Relaxed structures: CrIr4

The outermost plane of Ir on both faces of a (110) film of CrIr4 was replaced by Co, Ni or Au. The film has 10 atoms in its cell. They relaxed, at the in-plane lattice that an earlier step gave it.

A (110) film of CrIr4, about 8 Å thick ({210} on the underlying cubic axes), spin-polarized, relaxed in PBEsol (our DFT code):
10
Lattice="3.7725 0 0 -1.8862 4.2323 0 0 0 20.596" pbc="T T F"
Ir 0 0.731 6.678
Ir 1.886 2.517 7.345
Cr 0 4.221 8.175
Ir 0 1.715 9
Ir 1.886 3.413 9.888
Ir 1.886 0.82 10.708
Ir 0 2.517 11.596
Cr 0 0.012 12.421
Ir 1.886 1.715 13.251
Ir 0 3.501 13.918

A (110) film of CrIr4, about 8 Å thick ({210} on the underlying cubic axes), spin-polarized, relaxed in r2SCAN (VASP) (doubtful):
10
Lattice="3.7725 0 0 -1.8862 4.2323 0 0 0 20.596" pbc="T T F"
Ir 0 0.74 6.61
Ir 1.886 2.507 7.218
Cr 0 4.207 8.157
Ir 0 1.722 8.978
Ir 1.886 3.39 9.9
Ir 1.886 0.842 10.696
Ir 0 2.51 11.618
Cr 0 0.025 12.439
Ir 1.886 1.725 13.378
Ir 0 3.493 13.985

A (110) film of CrIr4, about 8 Å thick ({210} on the underlying cubic axes), with Co for the outermost Ir, spin-polarized, relaxed in PBEsol (our DFT code):
10
Lattice="3.7725 0 0 -1.8862 4.2323 0 0 0 20.2407" pbc="T T F"
Co 0 0.693 6.609
Ir 1.886 2.525 7.204
Cr 0 4.229 8.057
Ir 0 1.699 8.795
Ir 1.886 3.421 9.695
Ir 1.886 0.812 10.546
Ir 0 2.533 11.446
Cr 0 0.003 12.184
Ir 1.886 1.707 13.037
Co 0 3.539 13.632

A (110) film of CrIr4, about 8 Å thick ({210} on the underlying cubic axes), with Co for the outermost Ir, spin-polarized, relaxed in r2SCAN (VASP) (doubtful):
10
Lattice="3.7725 0 0 -1.8862 4.2323 0 0 0 20.2407" pbc="T T F"
Co 0 0.826 6.465
Ir 1.886 2.553 7.132
Cr 0 4.22 8.008
Ir 0 1.697 8.797
Ir 1.886 3.395 9.686
Ir 1.886 0.837 10.555
Ir 0 2.535 11.443
Cr 0 0.013 12.233
Ir 1.886 1.68 13.108
Co 0 3.406 13.775

A (110) film of CrIr4, about 8 Å thick ({210} on the underlying cubic axes), with Ni for the outermost Ir, spin-polarized, relaxed in PBEsol (our DFT code):
10
Lattice="3.7725 0 0 -1.8862 4.2323 0 0 0 20.2407" pbc="T T F"
Ni 0 0.762 6.584
Ir 1.886 2.534 7.227
Cr 0 4.218 8.037
Ir 0 1.707 8.816
Ir 1.886 3.424 9.697
Ir 1.886 0.808 10.544
Ir 0 2.526 11.424
Cr 0 0.014 12.204
Ir 1.886 1.698 13.014
Ni 0 3.47 13.657

A (110) film of CrIr4, about 8 Å thick ({210} on the underlying cubic axes), with Au for the outermost Ir, spin-polarized, relaxed in PBEsol (our DFT code):
10
Lattice="3.7725 0 0 -1.8862 4.2323 0 0 0 20.2407" pbc="T T F"
Au 0 0.791 6.233
Ir 1.886 2.498 7.223
Cr 0 4.203 8.024
Ir 0 1.719 8.865
Ir 1.886 3.427 9.678
Ir 1.886 0.805 10.563
Ir 0 2.513 11.376
Cr 0 0.029 12.217
Ir 1.886 1.734 13.017
Au 0 3.442 14.008

A (110) film of CrIr4, about 8 Å thick ({210} on the underlying cubic axes), with Au for the outermost Ir, spin-polarized, relaxed in r2SCAN (VASP) (doubtful):
10
Lattice="3.7725 0 0 -1.8862 4.2323 0 0 0 20.2407" pbc="T T F"
Au 0 0.797 6.08
Ir 1.886 2.464 7.168
Cr 0 4.188 7.891
Ir 0 1.715 8.869
Ir 1.886 3.398 9.678
Ir 1.886 0.834 10.562
Ir 0 2.517 11.372
Cr 0 0.044 12.35
Ir 1.886 1.768 13.073
Au 0 3.435 14.161
